Relaxed structures from a DFT study of W on Al's site in AlP (F-43m)

They can include metastable forms and reference structures, such as a clean host or a free molecule. Learned potentials proposed many of the starting structures, and made any amorphous part.

A periodic cell (Al63P64W, charge -1), relaxed in r2SCAN:
128
Lattice="-10.9567 0 10.9567 0 10.9567 10.9567 -10.9567 10.9567 0" pbc="T T T"
Al -2.736 5.473 2.736
Al -5.484 8.22 2.735
Al -8.22 10.959 2.737
Al -10.952 13.689 2.745
P -4.108 4.105 4.108
P -6.85 6.845 4.108
P -9.59 9.582 4.105
P -12.332 12.324 4.107
Al -5.479 5.473 5.478
Al -8.223 8.22 5.474
Al -2.735 8.219 5.484
Al -10.959 10.952 5.465
Al -13.692 13.687 5.474
P -6.849 4.106 6.849
P -9.587 6.846 6.846
P -4.109 6.845 6.849
P -12.328 9.586 6.844
P -6.845 9.586 6.845
P -15.068 12.326 6.846
P -9.589 12.321 6.843
P -12.326 15.063 6.845
Al -8.222 5.472 8.222
Al -10.959 8.214 8.214
Al -5.473 8.22 8.222
Al -13.701 10.952 8.213
Al -8.215 10.955 8.214
Al -2.739 10.957 8.218
Al -16.44 13.686 8.222
Al -10.956 13.692 8.215
Al -5.476 13.696 8.218
Al -13.693 16.43 8.221
Al -8.219 16.436 8.217
Al -10.947 19.17 8.231
P -9.585 4.105 9.586
P -12.325 6.845 9.589
P -6.846 6.846 9.586
P -15.071 9.586 9.587
P -9.586 9.584 9.586
P -4.105 9.582 9.59
P -17.807 12.324 9.583
P -12.328 12.322 9.586
P -6.844 12.321 9.588
P -15.069 15.063 9.588
P -9.588 15.062 9.587
P -12.33 17.797 9.584
Al -8.231 19.171 10.946
W -10.961 0.027 10.953
Al -10.957 5.465 10.957
Al -13.701 8.214 10.955
Al -8.214 8.213 10.959
Al -16.449 10.953 10.955
Al -10.957 10.952 10.957
Al -5.465 10.953 10.959
Al -19.17 13.688 10.963
Al -13.7 13.692 10.958
Al -8.215 13.692 10.955
Al -2.745 13.692 10.953
Al -16.434 16.436 10.963
Al -10.958 16.438 10.956
Al -13.682 19.171 10.969
P -12.328 4.106 12.329
P -15.069 6.846 12.327
P -9.589 6.845 12.325
P -17.809 9.582 12.324
P -12.328 9.584 12.328
P -6.844 9.586 12.326
P -20.547 12.321 12.325
P -15.071 12.322 12.326
P -9.586 12.322 12.328
P -4.106 12.323 12.331
P -17.802 15.072 12.325
P -12.327 15.062 12.326
P -6.845 15.062 12.325
P -15.068 17.803 12.328
P -9.586 17.796 12.328
P -12.299 20.556 12.301
Al -10.955 8.213 13.7
Al -13.7 10.955 13.699
Al -8.213 10.951 13.701
Al -16.44 13.697 13.695
Al -10.959 13.692 13.699
Al -5.474 13.686 13.692
Al -19.172 16.434 13.699
Al -13.698 16.436 13.695
Al -8.222 16.43 13.692
Al -16.431 19.171 13.7
Al -10.968 19.17 13.684
Al -13.685 21.893 13.687
P -12.328 6.846 15.068
P -15.069 9.586 15.069
P -9.587 9.586 15.07
P -17.806 12.328 15.065
P -12.326 12.321 15.07
P -6.846 12.325 15.068
P -20.546 15.072 15.069
P -15.066 15.064 15.065
P -9.589 15.062 15.069
P -17.805 17.804 15.066
P -12.33 17.803 15.066
P -15.07 20.545 15.068
Al -16.437 10.965 16.434
Al -10.955 10.953 16.449
Al -19.176 13.697 16.431
Al -13.696 13.696 16.438
Al -8.222 13.686 16.44
Al -21.908 16.436 16.438
Al -16.436 16.433 16.435
Al -10.964 16.437 16.432
Al -19.171 19.171 16.44
Al -13.7 19.172 16.43
Al -16.436 21.904 16.435
P -12.325 9.581 17.808
P -15.068 12.328 17.803
P -9.583 12.323 17.807
P -17.806 15.064 17.804
P -12.327 15.072 17.8
P -20.543 17.803 17.803
P -15.067 17.805 17.803
P -17.802 20.545 17.801
Al -10.961 13.693 19.168
Al -13.699 16.434 19.172
Al -16.441 19.172 19.17
Al -19.184 21.893 19.186
P -12.33 12.328 20.54
P -15.071 15.072 20.544
P -17.805 17.803 20.541
P -20.571 20.556 20.57
Al -16.44 16.437 21.907

A periodic cell (Al63P64W, atomic moments summing to 2.1 μB), relaxed in r2SCAN:
128
Lattice="-10.9567 0 10.9567 0 10.9567 10.9567 -10.9567 10.9567 0" pbc="T T T"
Al -2.746 0.006 2.745
Al -2.738 5.466 2.739
Al -10.942 8.23 2.749
Al -5.47 8.21 2.74
Al -10.952 13.689 2.747
Al -8.186 10.931 2.775
P -4.11 4.101 4.111
P -6.847 6.847 4.11
P -9.582 9.587 4.129
P -12.323 12.323 4.112
Al -5.478 0.004 5.479
Al -5.478 5.475 5.479
Al -13.691 8.215 5.481
Al -8.216 8.209 5.489
Al -2.739 8.21 5.471
Al -10.954 10.956 5.49
Al -5.479 10.952 5.477
Al -13.691 13.695 5.482
Al -8.209 13.691 5.482
Al -10.953 16.433 5.478
P -6.847 4.101 6.846
P -4.108 6.847 6.847
P -6.847 9.584 6.849
P -15.064 12.329 6.85
P -9.589 6.839 6.853
P -12.326 9.587 6.853
P -9.585 12.331 6.853
P -12.325 15.07 6.85
Al -8.213 0.005 8.209
Al -8.218 5.466 8.218
Al -16.436 8.216 8.225
Al -10.957 8.212 8.219
Al -5.484 8.21 8.218
Al -2.775 10.936 8.178
Al -13.694 10.958 8.221
Al -8.216 10.955 8.217
Al -16.433 13.695 8.223
Al -10.956 13.7 8.221
Al -13.691 16.442 8.222
Al -8.219 16.441 8.222
P -9.588 4.093 9.586
P -12.325 6.841 9.589
P -6.852 6.84 9.588
P -15.063 9.588 9.589
P -9.588 9.586 9.587
P -4.122 9.59 9.582
P -17.804 12.324 9.59
P -12.325 12.33 9.589
P -6.851 12.331 9.585
P -15.063 15.07 9.587
P -9.589 15.073 9.589
P -12.324 17.819 9.59
W -10.976 0.059 10.939
Al -2.74 8.238 10.95
Al -10.957 5.464 10.956
Al -19.17 8.233 10.97
Al -13.695 8.212 10.957
Al -8.22 8.212 10.956
Al -16.428 10.956 10.96
Al -10.957 10.956 10.957
Al -5.487 10.956 10.953
Al -19.17 13.687 10.962
Al -13.694 13.7 10.958
Al -8.22 13.701 10.956
Al -2.755 13.697 10.953
Al -16.435 16.433 10.96
Al -10.956 16.444 10.958
Al -5.479 16.434 10.953
P -12.327 4.093 12.326
P -15.061 6.84 12.325
P -9.59 6.84 12.322
P -17.79 9.588 12.332
P -12.327 9.586 12.325
P -6.852 9.587 12.324
P -15.063 12.331 12.327
P -9.589 12.331 12.324
P -4.113 12.325 12.323
P -17.804 15.061 12.332
P -12.326 15.073 12.324
P -6.849 15.07 12.326
P -15.06 17.81 12.32
P -9.587 17.815 12.326
P -12.304 20.561 12.327
P -20.503 12.284 12.373
Al -8.217 5.478 13.696
Al -10.958 8.212 13.693
Al -5.479 8.216 13.689
Al -13.698 10.955 13.695
Al -8.22 10.958 13.692
Al -16.433 13.691 13.704
Al -10.958 13.701 13.693
Al -5.481 13.696 13.692
Al -13.692 16.441 13.695
Al -8.221 16.439 13.693
P -12.325 6.84 15.061
P -15.065 9.584 15.065
P -9.589 9.587 15.059
P -17.79 12.325 15.081
P -12.33 12.332 15.06
P -6.849 12.328 15.063
P -20.537 15.062 15.067
P -15.064 15.073 15.061
P -9.588 15.07 15.064
P -17.803 17.807 15.065
P -12.321 17.808 15.065
P -15.068 20.539 15.068
Al -8.223 8.216 16.432
Al -10.96 10.957 16.423
Al -13.704 13.694 16.431
Al -8.222 13.695 16.431
Al -16.436 16.434 16.435
Al -10.961 16.434 16.435
P -12.33 9.59 17.788
P -15.084 12.328 17.786
P -9.591 12.324 17.799
P -17.808 15.073 17.808
P -12.335 15.069 17.798
P -20.549 17.809 17.809
P -15.07 17.808 17.803
P -17.803 20.539 17.802
Al -10.965 8.236 19.169
Al -16.438 13.693 19.166
Al -10.959 13.699 19.154
Al -13.699 16.436 19.171
P -12.388 12.323 20.474
P -15.07 15.067 20.536
P -17.808 17.808 20.551
P -20.551 20.563 20.56

A periodic cell (Al63P64W, charge +2, atomic moments summing to 0.8 μB), relaxed in r2SCAN:
128
Lattice="-10.9567 0 10.9567 0 10.9567 10.9567 -10.9567 10.9567 0" pbc="T T T"
Al -5.476 5.476 0.023
Al -2.78 2.781 0.052
Al -8.168 8.171 0.053
Al -2.774 0.046 2.776
Al -5.489 2.745 2.755
Al -0.045 2.774 2.778
Al -8.209 5.468 2.752
Al -2.746 5.489 2.755
Al -10.913 8.184 2.775
Al -5.468 8.208 2.753
Al -8.188 10.912 2.774
P -4.108 4.109 4.111
P -6.848 6.848 4.111
P -9.593 9.594 4.122
P -12.319 12.321 4.124
Al -5.479 0.013 5.479
Al -8.211 2.745 5.47
Al -2.747 2.745 5.487
Al -10.942 5.477 5.474
Al -5.479 5.477 5.478
Al -0.016 5.477 5.482
Al -13.694 8.218 5.488
Al -8.211 8.209 5.486
Al -2.747 8.21 5.47
Al -5.479 10.938 5.477
Al -10.956 10.957 5.51
Al -8.22 13.693 5.49
P -6.85 4.109 6.845
P -4.109 6.849 6.845
P -9.592 6.854 6.848
P -6.856 9.589 6.85
P -15.061 12.324 6.85
P -12.329 9.584 6.853
P -9.584 12.33 6.855
P -12.327 15.059 6.852
Al -8.184 0.046 8.181
Al -5.47 2.745 8.202
Al -10.913 2.772 8.178
Al -13.696 5.487 8.224
Al -8.212 5.489 8.201
Al -2.749 5.468 8.204
Al -16.422 8.215 8.224
Al -10.955 8.222 8.223
Al -5.49 8.209 8.203
Al -0.045 8.184 8.181
Al -2.771 10.912 8.182
Al -13.691 10.957 8.223
Al -8.223 10.953 8.224
Al -10.96 13.69 8.224
Al -5.488 13.695 8.225
Al -8.216 16.422 8.225
P -9.594 4.126 9.584
P -12.329 6.853 9.585
P -6.856 6.853 9.582
P -15.061 9.585 9.587
P -9.589 9.589 9.588
P -4.126 9.594 9.583
P -17.789 12.321 9.588
P -12.326 12.325 9.588
P -6.854 12.33 9.585
P -15.063 15.059 9.582
P -9.585 15.06 9.586
P -12.322 17.789 9.587
Al -8.177 2.782 10.903
Al -5.481 5.477 10.933
Al -2.789 8.172 10.903
Al -10.958 5.505 10.957
Al -13.691 8.221 10.961
Al -8.224 8.221 10.952
Al -16.407 10.956 10.958
Al -10.957 10.956 10.956
Al -5.506 10.957 10.955
Al -13.692 13.69 10.951
Al -8.223 13.69 10.961
Al -10.957 16.407 10.957
W -10.955 21.893 10.958
P -12.322 4.126 12.328
P -15.059 6.853 12.331
P -9.586 6.853 12.327
P -17.789 9.594 12.329
P -12.325 9.589 12.324
P -6.854 9.585 12.326
P -20.566 12.327 12.271
P -15.06 12.33 12.327
P -9.589 12.325 12.325
P -4.126 12.322 12.325
P -17.802 15.07 12.327
P -12.33 15.06 12.326
P -6.852 15.058 12.331
P -15.074 17.798 12.327
P -9.592 17.789 12.327
P -12.333 20.545 12.286
Al -8.219 5.488 13.689
Al -10.96 8.222 13.69
Al -5.492 8.216 13.689
Al -13.692 10.953 13.689
Al -8.223 10.957 13.69
Al -16.427 13.695 13.688
Al -10.955 13.691 13.688
Al -13.698 16.422 13.688
P -12.323 6.854 15.065
P -15.059 9.588 15.062
P -9.586 9.584 15.059
P -17.809 12.336 15.059
P -12.331 12.33 15.057
P -6.854 12.323 15.064
P -20.535 15.066 15.065
P -15.069 15.066 15.065
P -9.588 15.059 15.061
P -17.806 17.803 15.066
P -12.337 17.805 15.059
P -15.066 20.533 15.062
Al -8.221 8.219 16.425
Al -10.959 10.957 16.402
Al -13.694 13.694 16.423
Al -16.436 16.435 16.435
P -12.322 9.595 17.791
P -15.063 12.336 17.809
P -9.596 12.32 17.789
P -17.802 15.065 17.804
P -12.336 15.065 17.805
P -20.534 17.805 17.811
P -15.065 17.802 17.803
P -17.805 20.533 17.809
P -15.069 15.069 20.543
P -17.797 17.797 20.542
P -12.304 12.322 20.602
P -20.539 20.543 20.584

A periodic cell (Al26P27W, charge +3), relaxed in HSE06:
54
Lattice="-8.2175 0 8.2175 0 8.2175 8.2175 -8.2175 8.2175 0" pbc="T T T"
Al -2.792 2.796 0.086
Al -5.425 5.43 0.073
Al -5.474 2.753 2.744
Al -2.75 5.471 2.75
Al -2.792 0.085 2.793
Al -0.08 2.793 2.79
Al -8.147 5.428 2.793
Al -5.428 8.145 2.789
P -4.108 4.107 4.111
P -6.851 6.856 4.127
P -9.576 9.583 4.132
Al -5.422 0.085 5.423
Al -8.136 2.793 5.427
Al -0.071 5.429 5.424
Al -2.791 8.141 5.426
Al -2.739 2.749 5.475
Al -10.941 5.494 5.495
Al -5.47 5.472 5.467
Al -8.212 8.215 5.506
Al -5.493 10.945 5.493
P -6.848 9.59 6.849
P -6.852 4.133 6.853
P -9.585 6.855 6.851
P -4.13 6.854 6.85
P -12.301 9.584 6.855
P -9.577 12.313 6.856
Al -5.425 2.793 8.135
Al -2.792 5.429 8.143
Al -8.216 5.505 8.217
Al -10.931 8.216 8.222
Al -5.505 8.216 8.215
Al -8.216 10.931 8.219
W -8.209 16.383 8.231
P -15.125 9.561 9.521
P -9.58 4.136 9.582
P -12.306 6.855 9.585
P -6.851 6.854 9.585
P -9.586 9.59 9.586
P -4.134 9.585 9.58
P -12.329 12.327 9.603
P -6.856 12.314 9.58
P -9.592 15.094 9.582
Al -5.493 5.494 10.941
Al -8.22 8.217 10.931
Al -10.943 10.945 10.942
P -9.584 6.854 12.305
P -12.326 9.615 12.327
P -6.855 9.585 12.304
P -15.048 12.327 12.322
P -9.607 12.325 12.33
P -12.325 15.053 12.326
P -12.323 12.325 15.048
P -9.515 9.542 15.145
P -15.068 15.096 15.065

A periodic cell (Al26P27W, charge +2, net moment 1 μB), relaxed in HSE06:
54
Lattice="-8.2175 0 8.2175 0 8.2175 8.2175 -8.2175 8.2175 0" pbc="T T T"
Al -2.759 2.767 0.067
Al -5.426 5.434 0.062
Al -5.477 2.742 2.747
Al -2.771 0.06 2.778
Al -0.049 2.77 2.775
Al -8.176 5.453 2.769
Al -2.741 5.478 2.752
Al -5.457 8.185 2.763
P -4.109 4.111 4.11
P -6.852 6.861 4.11
P -9.574 9.583 4.126
Al -5.447 0.059 5.442
Al -8.171 2.766 5.445
Al -0.044 5.453 5.449
Al -2.738 2.741 5.471
Al -10.945 5.485 5.494
Al -5.477 5.48 5.466
Al -8.213 8.213 5.5
Al -2.758 8.183 5.453
Al -5.485 10.949 5.498
P -6.856 4.13 6.84
P -4.123 6.863 6.838
P -12.31 9.585 6.848
P -9.58 12.317 6.847
P -9.586 6.853 6.852
P -6.849 9.589 6.852
Al -5.455 2.77 8.152
Al -2.787 5.44 8.154
Al -8.216 5.495 8.217
Al -10.941 8.216 8.22
Al -5.494 8.216 8.216
Al -8.216 10.942 8.218
W -8.21 16.373 8.224
P -15.115 9.595 9.515
P -9.578 4.132 9.593
P -12.312 6.86 9.596
P -6.85 6.852 9.585
P -9.585 9.589 9.582
P -4.126 9.584 9.587
P -12.335 12.322 9.587
P -6.854 12.318 9.589
P -9.618 15.071 9.556
Al -5.489 5.486 10.943
Al -8.22 8.216 10.937
Al -10.949 10.948 10.937
P -9.582 6.86 12.321
P -12.326 9.611 12.327
P -6.859 9.585 12.31
P -15.051 12.327 12.331
P -9.602 12.325 12.323
P -12.326 15.055 12.327
P -9.534 9.582 15.148
P -12.312 12.318 15.065
P -15.037 15.065 15.097

A periodic cell (Al26P27W, charge +1, net moment 2 μB), relaxed in HSE06:
54
Lattice="-8.2175 0 8.2175 0 8.2175 8.2175 -8.2175 8.2175 0" pbc="T T T"
Al -2.747 2.751 0.031
Al -5.451 5.455 0.029
Al -5.478 2.744 2.741
Al -0.028 2.752 2.748
Al -2.74 5.481 2.742
Al -2.758 0.037 2.758
Al -8.192 5.456 2.765
Al -5.462 8.204 2.756
P -4.108 4.114 4.108
P -6.847 6.856 4.112
P -9.584 9.593 4.117
Al -5.459 0.037 5.46
Al -2.739 2.743 5.478
Al -8.19 2.751 5.471
Al -10.95 5.482 5.485
Al -5.476 5.48 5.475
Al -0.027 5.458 5.455
Al -8.216 8.218 5.486
Al -2.752 8.204 5.467
Al -5.482 10.951 5.484
P -6.85 4.124 6.847
P -9.586 6.853 6.847
P -4.114 6.857 6.845
P -6.849 9.591 6.848
P -9.584 12.325 6.849
P -12.317 9.591 6.851
Al -5.468 2.754 8.185
Al -8.217 5.489 8.219
Al -2.764 5.457 8.187
Al -10.948 8.217 8.219
Al -5.485 8.218 8.217
Al -8.217 10.95 8.218
W -8.213 16.392 8.222
P -9.586 4.123 9.587
P -12.322 6.857 9.589
P -6.847 6.853 9.587
P -15.078 9.584 9.57
P -9.586 9.591 9.587
P -4.118 9.593 9.586
P -12.331 12.323 9.59
P -6.85 12.326 9.586
P -9.6 15.059 9.596
Al -8.217 8.217 10.95
Al -5.484 5.482 10.951
Al -10.951 10.952 10.953
P -9.588 6.857 12.323
P -12.325 9.599 12.328
P -6.851 9.592 12.319
P -15.062 12.323 12.322
P -9.591 12.322 12.333
P -12.326 15.067 12.326
P -9.568 9.579 15.087
P -12.32 12.322 15.063
P -15.053 15.06 15.056

A periodic cell (Al26P27W, net moment 3 μB), relaxed in HSE06:
54
Lattice="-8.2175 0 8.2175 0 8.2175 8.2175 -8.2175 8.2175 0" pbc="T T T"
Al -2.741 0.014 2.743
Al -8.206 5.488 2.747
Al -2.734 5.468 2.738
Al -8.21 10.95 2.745
Al -5.453 8.189 2.769
P -4.107 4.102 4.109
P -6.849 6.85 4.128
P -9.582 9.592 4.113
Al -2.763 8.191 5.45
Al -5.475 0.014 5.476
Al -10.955 5.473 5.483
Al -5.479 5.468 5.484
Al -8.217 8.22 5.49
Al -10.949 10.958 5.486
P -6.848 4.096 6.847
P -4.121 6.851 6.849
P -6.845 9.599 6.85
P -9.584 6.843 6.851
P -12.324 9.593 6.852
P -9.585 12.339 6.851
W -8.228 0.044 8.209
Al -13.692 5.492 8.228
Al -8.217 5.463 8.218
Al -2.74 5.492 8.211
Al -10.949 8.218 8.217
Al -5.485 8.218 8.22
Al -13.694 10.949 8.224
Al -8.216 10.965 8.219
Al -2.745 10.955 8.211
P -9.587 4.096 9.589
P -6.85 6.842 9.584
P -12.311 6.85 9.588
P -15.02 9.55 9.637
P -9.588 9.599 9.586
P -4.11 9.594 9.583
P -12.324 12.331 9.582
P -6.847 12.339 9.587
P -9.575 15.074 9.591
Al -8.216 8.22 10.946
Al -10.958 10.958 10.963
Al -5.484 10.957 10.952
Al -13.696 13.691 10.954
P -9.583 6.851 12.311
P -12.326 9.59 12.327
P -6.852 9.591 12.324
P -15.068 12.332 12.327
P -9.585 12.335 12.325
P -12.326 15.069 12.326
Al -8.224 5.489 13.692
Al -13.69 10.958 13.693
Al -8.223 10.956 13.685
P -9.643 9.575 15.002
P -12.329 12.333 15.071
P -15.068 15.076 15.073

A periodic cell (Al26P27W, charge -1), relaxed in HSE06:
54
Lattice="-8.2175 0 8.2175 0 8.2175 8.2175 -8.2175 8.2175 0" pbc="T T T"
Al -5.468 2.733 2.749
Al -10.926 8.197 2.728
P -4.101 4.118 4.117
P -6.84 6.854 4.111
P -9.583 9.594 4.111
Al -8.216 2.746 5.478
Al -10.956 5.491 5.48
Al -5.472 5.488 5.49
Al -13.706 8.197 5.509
Al -8.211 8.222 5.476
Al -10.95 10.952 5.485
Al -8.195 13.701 5.506
P -6.838 4.117 6.855
P -9.579 6.858 6.856
P -4.094 6.854 6.857
P -12.324 9.594 6.852
P -6.839 9.592 6.855
P -9.583 12.326 6.852
W -8.215 0.049 8.22
Al -10.956 2.745 8.219
Al -8.209 5.479 8.226
Al -10.958 8.223 8.225
Al -5.459 8.223 8.227
Al -13.683 10.957 8.234
Al -8.209 10.964 8.226
Al -10.928 13.702 8.24
P -9.58 4.117 9.597
P -12.323 6.854 9.595
P -6.839 6.859 9.595
P -15.054 9.597 9.6
P -9.58 9.592 9.597
P -4.094 9.593 9.599
P -12.318 12.342 9.593
P -6.836 12.326 9.599
P -9.535 15.089 9.556
Al -8.223 13.701 10.949
Al -10.945 5.488 10.963
Al -13.685 8.235 10.967
Al -8.207 8.222 10.976
Al -16.418 10.958 10.971
Al -10.949 10.971 10.963
Al -13.681 13.707 10.971
P -9.578 6.853 12.342
P -12.32 9.611 12.332
P -6.835 9.593 12.342
P -15.058 12.343 12.335
P -9.581 12.344 12.332
P -12.319 15.094 12.334
Al -10.954 8.234 13.698
Al -13.69 10.971 13.704
P -9.592 9.608 15.058
P -12.321 12.342 15.072
P -15.098 15.088 15.117
Al -13.704 13.702 16.43

A periodic cell (Al26P27W, charge -3), relaxed in HSE06:
54
Lattice="-8.2175 0 8.2175 0 8.2175 8.2175 -8.2175 8.2175 0" pbc="T T T"
Al -5.503 8.211 2.734
P -4.107 4.108 4.11
P -6.846 6.84 4.116
P -9.584 9.588 4.107
Al -5.487 5.475 5.501
Al -8.207 8.217 5.477
Al -2.726 8.185 5.473
Al -10.955 10.935 5.49
P -6.839 4.088 6.85
P -6.836 9.603 6.845
P -9.589 12.331 6.84
P -4.098 6.835 6.855
P -9.581 6.852 6.861
P -12.348 9.583 6.855
W -8.267 0.113 8.174
Al -8.212 5.45 8.223
Al -10.966 8.218 8.229
Al -5.463 8.217 8.213
Al -8.212 10.974 8.222
Al -13.717 10.93 8.276
Al -10.895 13.729 8.25
P -9.49 15.093 9.535
P -9.586 4.087 9.596
P -12.339 6.845 9.585
P -6.844 6.853 9.582
P -15.059 9.535 9.612
P -9.591 9.602 9.596
P -4.082 9.582 9.587
P -12.32 12.345 9.575
P -6.84 12.334 9.6
Al -10.947 5.476 10.936
Al -16.388 10.928 10.949
Al -5.476 10.933 10.95
Al -8.235 13.723 10.934
Al -10.9 16.379 10.926
Al -8.218 8.216 10.962
Al -10.964 10.974 10.976
Al -13.685 13.69 10.958
P -9.581 6.831 12.317
P -12.327 9.581 12.324
P -6.843 9.585 12.333
P -15.066 12.345 12.315
P -9.585 12.35 12.336
P -12.325 15.09 12.329
Al -13.682 10.975 13.681
Al -8.234 10.95 13.692
Al -16.404 13.719 13.726
Al -10.959 13.691 13.701
Al -13.744 16.378 13.741
P -9.655 9.605 14.977
P -12.334 12.352 15.077
P -15.155 15.095 15.132
Al -10.949 10.954 16.402
Al -13.752 13.735 16.412

A periodic cell (Al26P27W, charge -2, net moment 1 μB), relaxed in HSE06:
54
Lattice="-8.2175 0 8.2175 0 8.2175 8.2175 -8.2175 8.2175 0" pbc="T T T"
Al -5.463 2.726 2.743
P -4.095 4.115 4.114
P -6.837 6.846 4.113
P -9.578 9.589 4.107
Al -10.951 5.484 5.479
Al -5.472 5.482 5.495
Al -8.201 8.22 5.475
Al -10.945 10.944 5.487
P -9.58 12.331 6.846
P -6.832 4.1 6.853
P -4.087 6.844 6.857
P -9.572 6.856 6.857
P -12.327 9.587 6.851
P -6.831 9.597 6.852
W -8.227 0.104 8.2
Al -8.204 5.464 8.224
Al -10.956 8.22 8.227
Al -5.451 8.22 8.221
Al -8.203 10.975 8.224
Al -13.685 10.943 8.254
Al -10.903 13.719 8.252
P -9.496 15.096 9.534
P -9.575 4.099 9.595
P -12.322 6.848 9.59
P -6.834 6.855 9.589
P -15.036 9.574 9.617
P -9.576 9.598 9.595
P -4.081 9.586 9.597
P -12.311 12.345 9.587
P -6.829 12.332 9.601
Al -8.227 13.718 10.936
Al -10.901 16.388 10.93
Al -10.936 5.483 10.95
Al -13.695 8.222 10.958
Al -8.206 8.219 10.972
Al -16.395 10.943 10.966
Al -10.951 10.971 10.972
Al -13.674 13.7 10.968
P -9.571 6.843 12.333
P -12.316 9.592 12.329
P -6.829 9.588 12.339
P -15.053 12.344 12.329
P -9.577 12.349 12.331
P -12.314 15.095 12.331
Al -10.941 8.214 13.697
Al -13.675 10.971 13.693
Al -8.221 10.957 13.688
Al -16.395 13.715 13.732
Al -13.721 16.389 13.739
P -9.621 9.611 15.014
P -12.319 12.349 15.073
P -15.124 15.097 15.136
Al -10.951 10.956 16.418
Al -13.721 13.722 16.417

A periodic cell (Al26P27W, charge -1, net moment 2 μB), relaxed in HSE06:
54
Lattice="-8.2175 0 8.2175 0 8.2175 8.2175 -8.2175 8.2175 0" pbc="T T T"
Al -5.463 8.202 2.759
Al -8.209 10.952 2.754
P -4.108 4.106 4.11
P -6.848 6.839 4.112
P -9.587 9.583 4.105
Al -5.482 5.468 5.488
Al -8.212 8.214 5.475
Al -2.753 8.199 5.462
Al -10.957 10.941 5.479
Al -8.205 13.708 5.505
P -12.333 9.583 6.846
P -6.845 9.59 6.85
P -9.589 12.322 6.842
P -6.85 4.094 6.851
P -4.105 6.837 6.851
P -9.585 6.851 6.851
W -8.228 0.137 8.205
Al -8.217 5.468 8.218
Al -10.963 8.214 8.221
Al -5.469 8.213 8.217
Al -13.685 10.95 8.231
Al -8.215 10.964 8.22
Al -2.757 10.956 8.21
Al -10.923 13.706 8.231
Al -5.507 13.707 8.209
P -9.52 15.089 9.527
P -9.585 4.095 9.585
P -12.328 6.84 9.587
P -6.848 6.849 9.586
P -15.014 9.583 9.649
P -9.587 9.59 9.588
P -4.101 9.581 9.593
P -12.321 12.339 9.587
P -6.843 12.323 9.596
Al -10.951 5.469 10.95
Al -8.226 13.711 10.932
Al -10.923 16.395 10.932
Al -8.219 8.213 10.962
Al -5.476 10.94 10.959
Al -10.958 10.96 10.964
Al -13.69 13.697 10.962
P -9.585 6.838 12.325
P -12.324 9.589 12.328
P -6.845 9.581 12.332
P -15.064 12.34 12.331
P -9.589 12.346 12.32
P -12.326 15.083 12.327
Al -13.689 10.959 13.693
Al -8.223 10.959 13.674
Al -10.96 13.699 13.693
Al -13.725 16.395 13.724
P -9.654 9.611 14.989
P -12.331 12.343 15.065
P -15.126 15.086 15.13

A periodic cell (Al26P27W, net moment 1 μB), relaxed in HSE06:
54
Lattice="-8.2175 0 8.2175 0 8.2175 8.2175 -8.2175 8.2175 0" pbc="T T T"
Al -2.745 2.744 0.007
Al -2.731 0.004 2.735
Al -0.016 2.749 2.744
Al -8.216 5.48 2.735
P -4.112 4.113 4.106
P -6.847 6.856 4.101
P -9.588 9.594 4.108
Al -8.208 2.75 5.467
Al -2.74 2.74 5.477
Al -10.958 5.49 5.472
Al -5.481 5.483 5.476
Al -0.009 5.479 5.478
Al -8.217 8.219 5.473
Al -5.482 10.963 5.481
P -6.852 4.121 6.845
P -9.591 6.859 6.845
P -4.111 6.853 6.843
P -12.331 9.594 6.84
P -6.85 9.591 6.845
P -9.587 12.331 6.844
W -8.218 0.016 8.211
Al -5.48 2.744 8.208
Al -8.22 5.487 8.215
Al -2.747 5.467 8.21
Al -10.965 8.221 8.214
Al -5.476 8.222 8.216
Al -8.219 10.957 8.215
Al -5.47 13.68 8.219
P -9.59 4.122 9.584
P -12.331 6.854 9.587
P -6.849 6.858 9.585
P -15.073 9.59 9.591
P -9.591 9.59 9.583
P -4.112 9.594 9.59
P -12.339 12.331 9.585
P -6.853 12.332 9.585
P -9.579 15.076 9.553
Al -10.957 10.963 10.947
Al -10.959 5.484 10.955
Al -5.482 5.488 10.957
Al -13.686 8.226 10.966
Al -8.222 8.22 10.956
Al -5.484 10.958 10.954
P -9.593 6.856 12.327
P -12.327 9.61 12.324
P -6.852 9.593 12.322
P -15.069 12.334 12.325
P -9.591 12.335 12.321
P -12.329 15.087 12.323
Al -10.97 8.224 13.685
Al -5.49 8.221 13.697
P -9.589 9.594 15.057
P -12.317 12.33 15.059
P -15.076 15.068 15.094

A periodic cell (Al26P27W, charge +3), relaxed in DD-RSH-CAM:
54
Lattice="-8.2175 0 8.2175 0 8.2175 8.2175 -8.2175 8.2175 0" pbc="T T T"
Al -2.791 2.795 0.087
Al -5.426 5.43 0.074
Al -5.474 2.753 2.744
Al -2.792 0.086 2.793
Al -0.08 2.792 2.789
Al -8.147 5.428 2.793
Al -2.75 5.471 2.75
Al -5.429 8.146 2.788
P -4.108 4.107 4.111
P -6.851 6.856 4.127
P -9.576 9.583 4.133
Al -5.422 0.086 5.423
Al -8.136 2.793 5.428
Al -0.072 5.429 5.425
Al -2.79 8.141 5.428
Al -2.739 2.75 5.475
Al -10.941 5.494 5.495
Al -5.469 5.472 5.466
Al -8.212 8.214 5.506
Al -5.494 10.945 5.493
P -4.13 6.855 6.85
P -6.848 9.59 6.849
P -6.852 4.134 6.853
P -9.585 6.855 6.851
P -12.3 9.585 6.855
P -9.577 12.312 6.857
Al -5.425 2.793 8.134
Al -2.791 5.429 8.142
Al -8.216 5.505 8.217
Al -10.931 8.216 8.222
Al -5.504 8.216 8.215
Al -8.216 10.931 8.219
W -8.209 16.38 8.231
P -15.127 9.56 9.518
P -9.581 4.136 9.582
P -12.306 6.855 9.585
P -6.851 6.855 9.585
P -9.586 9.59 9.586
P -4.135 9.585 9.58
P -12.329 12.327 9.604
P -6.856 12.313 9.579
P -9.592 15.095 9.581
Al -5.493 5.494 10.941
Al -8.22 8.217 10.931
Al -10.943 10.944 10.942
P -9.584 6.855 12.305
P -12.326 9.615 12.327
P -6.855 9.586 12.303
P -15.048 12.327 12.322
P -9.607 12.325 12.33
P -12.325 15.052 12.325
P -12.323 12.325 15.048
P -9.512 9.541 15.148
P -15.069 15.097 15.065
